Relaxed structures: GaSb

In GaSb, a fraction x of the Ga atoms was replaced by Al. Every composition used one cell of 8 atoms with 4 of these sites, and the atoms and the lattice relaxed.

GaSb (F-43m), relaxed in revPBE+D3(BJ) (CP2K):
{"group": "F-43m", "cell": {"a": 6.108}, "sites": [["Ga", "4a", 0, 0, 0], ["Sb", "4d", 0.25, 0.25, 0.75]]}

AlGaSb2 (P-4m2), relaxed in r2SCAN+D3(BJ) (VASP):
{"group": "P-4m2", "cell": {"a": 4.335, "c": 6.128}, "sites": [["Al", "1a", 0, 0, 0], ["Ga", "1c", 0.5, 0.5, 0.5], ["Sb", "2g", 0, 0.5, 0.2512]]}

AlGaSb2 (P-4m2), relaxed in revPBE+D3(BJ) (CP2K):
{"group": "P-4m2", "cell": {"a": 4.319, "c": 6.104}, "sites": [["Al", "1a", 0, 0, 0], ["Ga", "1c", 0.5, 0.5, 0.5], ["Sb", "2g", 0, 0.5, 0.2491]]}

AlSb (F-43m), relaxed in revPBE+D3(BJ) (CP2K):
{"group": "F-43m", "cell": {"a": 6.102}, "sites": [["Al", "4a", 0, 0, 0], ["Sb", "4d", 0.25, 0.25, 0.75]]}
